Relaxed structures: MgSnO2

In MgSnO2, one Sn atom in 6 (site 1 of 2) was replaced by Al, Ge or Sb. All runs used one cell of 24 atoms, in which the atoms and the lattice relaxed.

MgSnO2 (Pmm2), relaxed in r2SCAN+rVV10 (our DFT code):
{"group": "Pmm2", "cell": {"a": 3.757, "b": 11.408, "c": 4.663}, "sites": [["Mg", "1a", 0, 0, 0.9327], ["Mg", "2h", 0.5, 0.1749, 0.8781], ["O", "1b", 0, 0.5, 0.0514], ["O", "1c", 0.5, 0, 0.799], ["O", "2g", 0, 0.1664, 0.0215], ["O", "2h", 0.5, 0.3368, 0.037], ["Sn", "1d", 0.5, 0.5, 0.7996], ["Sn", "2g", 0, 0.3275, 0.272]]}

MgSnO2 (Pmm2), relaxed in rVV10 (our DFT code):
{"group": "Pmm2", "cell": {"a": 3.859, "b": 11.649, "c": 4.76}, "sites": [["Mg", "1a", 0, 0, 0.9155], ["Mg", "2h", 0.5, 0.1714, 0.9006], ["O", "1b", 0, 0.5, 0.0438], ["O", "1c", 0.5, 0, 0.8042], ["O", "2g", 0, 0.1635, 0.0202], ["O", "2h", 0.5, 0.3345, 0.0312], ["Sn", "1d", 0.5, 0.5, 0.7944], ["Sn", "2g", 0, 0.3286, 0.269]]}

MgSnO2 (Pmm2), relaxed in SCAN+rVV10 (VASP):
{"group": "Pmm2", "cell": {"a": 3.765, "b": 11.387, "c": 4.655}, "sites": [["Mg", "1a", 0, 0, 0.9243], ["Mg", "2h", 0.5, 0.174, 0.883], ["O", "1b", 0, 0.5, 0.0516], ["O", "1c", 0.5, 0, 0.7979], ["O", "2g", 0, 0.1656, 0.0195], ["O", "2h", 0.5, 0.3361, 0.0374], ["Sn", "1d", 0.5, 0.5, 0.7979], ["Sn", "2g", 0, 0.3268, 0.2743]]}

MgSnO2 (Pmm2), relaxed in optB88-vdW (SIESTA):
{"group": "Pmm2", "cell": {"a": 3.777, "b": 12.056, "c": 4.667}, "sites": [["Mg", "1a", 0, 0, 0.9815], ["Mg", "2h", 0.5, 0.1691, 0.89], ["O", "1b", 0, 0.5, 0.0365], ["O", "1c", 0.5, 0, 0.8243], ["O", "2g", 0, 0.1618, 0.0428], ["O", "2h", 0.5, 0.3317, 0.9988], ["Sn", "1d", 0.5, 0.5, 0.7707], ["Sn", "2g", 0, 0.3304, 0.2619]]}

Ge substituting for Sn (site 1 of 2) in MgSnO2 (Pmm2), 1 in 6, relaxed in r2SCAN+rVV10 (our DFT code):
24
Lattice="-3.6212 -0.0504 -4.6415 3.6212 -0.0504 -4.6415 0 -11.5788 -0.132" pbc="T T T"
O 0 -9.888 -9.185
O 0 -5.645 -9.067
Ge 0 -8.336 -8.114
Sn 0 -3.796 -8.125
O -1.791 -11.578 -5.797
O 1.791 -11.578 -5.797
Mg -1.838 -9.554 -5.452
Mg 1.838 -9.554 -5.452
Sn -1.834 -5.871 -5.534
Sn 1.834 -5.871 -5.534
Mg -1.734 -2.048 -5.364
Mg 1.734 -2.048 -5.364
Mg 0 -11.53 -4.984
O 0 -9.602 -4.7
O -1.669 -3.901 -4.58
O 1.669 -3.901 -4.58
O -2.045 -7.805 -4.433
O 2.045 -7.805 -4.433
O 0 -1.82 -4.405
O 0 -6.063 -4.342
Sn 0 -7.929 -3.39
Sn 0 -3.708 -3.341
Mg 0 -0.043 -0.324
O 0 -1.959 -0.095

Ge substituting for Sn (site 1 of 2) in MgSnO2 (Pmm2), 1 in 6, relaxed in rVV10 (our DFT code) (doubtful: this method may have relaxed the cell to another structure than the given one):
24
Lattice="-3.8269 0.048 -4.701 3.8269 0.048 -4.701 0 -11.6618 0.1127" pbc="T T T"
O 0 -9.631 -9.159
O 0 -5.749 -9.156
O 0 -1.806 -9.191
Ge 0 -7.723 -8.232
Sn 0 -3.78 -8.069
Sn -1.923 -5.8 -5.654
Sn 1.923 -5.8 -5.654
O -1.926 0.044 -5.589
O 1.926 0.044 -5.589
Mg -1.934 -9.604 -5.12
Mg 1.934 -9.604 -5.12
Mg -1.917 -1.949 -5.111
Mg 1.917 -1.949 -5.111
Mg 0 -11.6 -4.946
O 0 -9.654 -4.597
O -1.999 -7.712 -4.507
O 1.999 -7.712 -4.507
O 0 -5.833 -4.462
O -1.902 -3.861 -4.528
O 1.902 -3.861 -4.528
O 0 -1.834 -4.516
Sn 0 -7.772 -3.384
Sn 0 -3.794 -3.382
Mg 0 0.003 -0.275

Ge substituting for Sn (site 1 of 2) in MgSnO2 (Pmm2), 1 in 6, relaxed in optB88-vdW (SIESTA) (doubtful: this method may have relaxed the cell to another structure than the given one):
24
Lattice="-3.7167 0.0292 -4.5963 3.7167 0.0292 -4.5963 0 -12.1187 0.0736" pbc="T T T"
Mg 0 -12.052 -9.055
O 0 -6.012 -9.001
O 0 -1.888 -8.882
O 0 -10.089 -8.799
Ge 0 -8.059 -8.103
Sn 0 -3.985 -7.96
Sn -1.875 -6.052 -5.679
Sn 1.875 -6.052 -5.679
O -1.874 -12.081 -5.301
O 1.874 -12.081 -5.301
Mg -1.866 -2.005 -5.077
Mg 1.866 -2.005 -5.077
Mg -1.884 -10.045 -5.045
Mg 1.884 -10.045 -5.045
O -1.962 -8.083 -4.599
O 1.962 -8.083 -4.599
O -1.851 -3.985 -4.638
O 1.851 -3.985 -4.638
Mg 0 -12.07 -4.539
O 0 -6.08 -4.438
O 0 -10.099 -4.343
O 0 -1.902 -4.315
Sn 0 -8.066 -3.358
Sn 0 -3.98 -3.384

Sb substituting for Sn (site 1 of 2) in MgSnO2 (Pmm2), 1 in 6, relaxed in r2SCAN+rVV10 (our DFT code):
24
Lattice="-3.7136 0.082 -4.5633 3.7136 0.082 -4.5633 0 -11.4165 0.1753" pbc="T T T"
O 0 -1.751 -8.901
O 0 -9.333 -8.774
O 0 -5.562 -8.8
Sb 0 -7.447 -7.809
Sn 0 -3.565 -7.755
Sn -1.849 -5.612 -5.485
Sn 1.849 -5.612 -5.485
O -1.88 0.072 -5.419
O 1.88 0.072 -5.419
Mg -1.889 -9.343 -5.09
Mg 1.889 -9.343 -5.09
Mg -1.858 -1.933 -5.096
Mg 1.858 -1.933 -5.096
Mg 0 -11.313 -4.598
O 0 -9.348 -4.478
O 0 -1.804 -4.365
O -1.953 -7.493 -4.345
O 1.953 -7.493 -4.345
O 0 -5.709 -4.283
O -1.849 -3.786 -4.347
O 1.849 -3.786 -4.347
Sn 0 -7.603 -3.195
Sn 0 -3.649 -3.216
Mg 0 -0.013 -0.106

Sb substituting for Sn (site 1 of 2) in MgSnO2 (Pmm2), 1 in 6, relaxed in rVV10 (our DFT code):
24
Lattice="-3.8081 0.1194 -4.6614 3.8081 0.1194 -4.6614 0 -11.7282 0.2671" pbc="T T T"
O 0 -1.694 -9.058
O 0 -5.637 -8.976
O 0 -9.551 -8.917
Sb 0 -7.57 -7.988
Sn 0 -3.591 -7.898
Sn -1.896 -5.714 -5.593
Sn 1.896 -5.714 -5.593
O -1.923 0.094 -5.478
O 1.923 0.094 -5.478
Mg -1.904 -1.914 -5.071
Mg 1.904 -1.914 -5.071
Mg -1.924 -9.612 -5.043
Mg 1.924 -9.612 -5.043
Mg 0 -11.599 -4.63
O 0 -9.61 -4.494
O -2.02 -7.692 -4.465
O 2.02 -7.692 -4.465
O 0 -5.822 -4.376
O -1.898 -3.821 -4.44
O 1.898 -3.821 -4.44
O 0 -1.789 -4.424
Sn 0 -3.722 -3.262
Sn 0 -7.747 -3.238
Mg 0 -0.018 -0.14

Sb substituting for Sn (site 1 of 2) in MgSnO2 (Pmm2), 1 in 6, relaxed in SCAN+rVV10 (VASP):
24
Lattice="-3.7187 0.0815 -4.5555 3.7187 0.0815 -4.5555 0 -11.4162 0.1738" pbc="T T T"
O 0 -1.747 -8.91
O 0 -9.339 -8.752
O 0 -5.568 -8.8
Sb 0 -7.439 -7.795
Sn 0 -3.566 -7.76
Sn -1.848 -5.621 -5.501
Sn 1.848 -5.621 -5.501
O -1.879 0.075 -5.395
O 1.879 0.075 -5.395
Mg -1.858 -1.923 -5.076
Mg 1.858 -1.923 -5.076
Mg -1.886 -9.352 -5.037
Mg 1.886 -9.352 -5.037
Mg 0 -11.313 -4.595
O 0 -9.357 -4.442
O -1.85 -3.783 -4.366
O 1.85 -3.783 -4.366
O 0 -1.799 -4.368
O -1.959 -7.499 -4.338
O 1.959 -7.499 -4.338
O 0 -5.712 -4.29
Sn 0 -7.586 -3.165
Sn 0 -3.654 -3.217
Mg 0 -0.012 -0.121

Sb substituting for Sn (site 1 of 2) in MgSnO2 (Pmm2), 1 in 6, relaxed in optB88-vdW (SIESTA):
24
Lattice="-3.6954 0.0921 -4.5553 3.6954 0.0921 -4.5553 0 -12.1894 0.1864" pbc="T T T"
Mg 0 0.173 -8.973
O 0 -5.928 -8.85
O 0 -1.78 -8.762
O 0 -10.039 -8.574
Sb 0 -7.913 -7.871
Sn 0 -3.817 -7.801
Sn -1.851 -5.97 -5.637
Sn 1.851 -5.97 -5.637
O -1.868 0.084 -5.298
O 1.868 0.084 -5.298
Mg -1.855 -1.97 -5.037
Mg 1.855 -1.97 -5.037
Mg -1.864 -10.074 -4.94
Mg 1.864 -10.074 -4.94
O -1.963 -8.084 -4.607
O 1.963 -8.084 -4.607
O -1.858 -3.95 -4.559
O 1.858 -3.95 -4.559
O 0 -6.054 -4.367
Mg 0 -12.093 -4.313
O 0 -1.866 -4.252
O 0 -10.101 -4.192
Sn 0 -3.931 -3.284
Sn 0 -8.043 -3.216
